Crystal record: HfV3Si3Ge (Pm)

HfV3Si3Ge was modelled from HfTi3Si3Ge (Pm; itself made from TiSi by substitution) by replacing Ti by V.

PBE: plane-wave DFT (VASP), gave the structure
PET-OMat-S: machine-learned potential, relaxed for itself

Computing times, on virtual CPUs of a shared server
Method | k-points | One run
PBE (VASP) | 8×10×6 | 5.5 min on 12 CPUs
PET-OMat-S | n/a | 1.6 s on 1 CPU
One run is the wall time to compute the 8-atom cell from scratch, at fixed geometry with those k-points, plus any analysis of its bands, orbitals and charges, which differs between methods.

The density of states is a broadened average over interpolated bands, and can be 20% or more from the value at the Fermi level itself. The spins were started parallel, and another order may lie lower.

The crystal is monoclinic (Pm). Its primitive cell in fractional coordinates:
a, b, c = 4.947, 3.739, 6.343 Å; α, β, γ = 90°, 88.78°, 90°
Si 0.3361 0 0.186
Si 0.5356 0 0.726
Si 0.0571 0.5 0.2819
V 0.0651 0 0.5569
V 0.343 0.5 0.9346
V 0.8254 0 0.0845
Ge 0.8677 0.5 0.8045
Hf 0.564 0.5 0.4256

Formation energy (eV/atom): PBE gives −0.388, PET-OMat-S gives −0.403
Spin moment per atom (μB): PBE gives 0.12
Volume per atom (Å³): PBE gives 14.66, PET-OMat-S gives 14.61
Bulk modulus (GPa): PET-OMat-S gives 157
Density of states at E_F (states/eV per atom): PBE gives 0.85

It has no band gap in PBE, and the states at the Fermi level are mainly V d.

At 0 K, PET-OMat-S finds it unstable, with imaginary vibration in a supercell of 64 atoms (down to 61i cm⁻¹).